Relaxed structures: S

In pure S, every S atom was replaced by C or N. Each began in the structure of S, and the atoms and the lattice relaxed within its symmetry.

S (I4/mmm), unstable to distortion according to a learned potential, relaxed in vdW-DF3-opt2 (Quantum ESPRESSO):
{"group": "I4/mmm", "cell": {"a": 3.044, "c": 9.368}, "sites": [["S", "4e", 0, 0, 0.3986]]}

S (I4/mmm), unstable to distortion according to a learned potential, relaxed in rev-vdW-DF2 (CP2K):
{"group": "I4/mmm", "cell": {"a": 3.064, "c": 9.465}, "sites": [["S", "4e", 0, 0, 0.3994]]}

C (I4/mmm), unstable to distortion according to a learned potential, relaxed in vdW-DF3-opt2 (Quantum ESPRESSO):
{"group": "I4/mmm", "cell": {"a": 1.788, "c": 8.805}, "sites": [["C", "4e", 0, 0, 0.4136]]}

C (I4/mmm), unstable to distortion according to a learned potential, relaxed in rev-vdW-DF2 (CP2K):
{"group": "I4/mmm", "cell": {"a": 1.787, "c": 8.873}, "sites": [["C", "4e", 0, 0, 0.4143]]}
